Crystal record: Ti3CoPt2Si3 (P3m1)

This crystal was derived from Ti3CoNi2Si3 (P3m1; itself made from NiSi2 by substitution) by replacing Ni by Pt.

How was it computed?
We optimised the atoms and lattice with plane-wave r2SCAN in VASP, keeping the symmetry. For comparison we relaxed it with the machine-learned potential MACE-MPA-0.

Computing times, on virtual CPUs of a shared AMD EPYC server
Method | k-points | One run
r2SCAN (VASP) | 11×11×3 | not given
r2SCAN (GPAW) | 11×11×3 | 4.3 min on 8 CPUs
OFR2 (VASP) | 11×11×3 | not given
SCAN (VASP) | 11×11×3 | not given
MACE-MPA-0 | n/a | under 1 s on 1 CPU
One run is the wall time to compute the 9-atom cell from scratch, at fixed geometry with those k-points, plus any analysis of its bands, orbitals and charges, which differs between methods.

The properties listed below are for a state with no moment on Co. The density of states is a broadened average over interpolated bands, and can be 20% or more from the value at the Fermi level itself.

Where are the atoms?
The crystal is trigonal (P3m1). Its primitive cell in fractional coordinates:
a, b, c = 3.996, 3.996, 10.603 Å; α, β, γ = 90°, 90°, 120°
Si 0.6667 0.3333 0.91
Si 0 0 0.7584
Si 0.3333 0.6667 0.0967
Ti 0.3333 0.6667 0.5818
Ti 0.6667 0.3333 0.4095
Ti 0 0 0.2459
Co 0.3333 0.6667 0.3246
Pt 0 0 0.996
Pt 0.6667 0.3333 0.677

What does the calculation predict?
Property | r2SCAN | MACE-MPA-0
Formation energy (eV/atom) | −0.466 | −0.454
Volume per atom (Å³) | 16.29 | 16.47
Bulk modulus (GPa) | n/a | 132
Density of states at E_F (states/eV per atom) | 0.53 | n/a

It has no band gap in r2SCAN, and the states at the Fermi level are mainly Ti d.

What is known of its stability?
At 0 K, MACE-MPA-0 finds no imaginary vibration in a supercell of 36 atoms.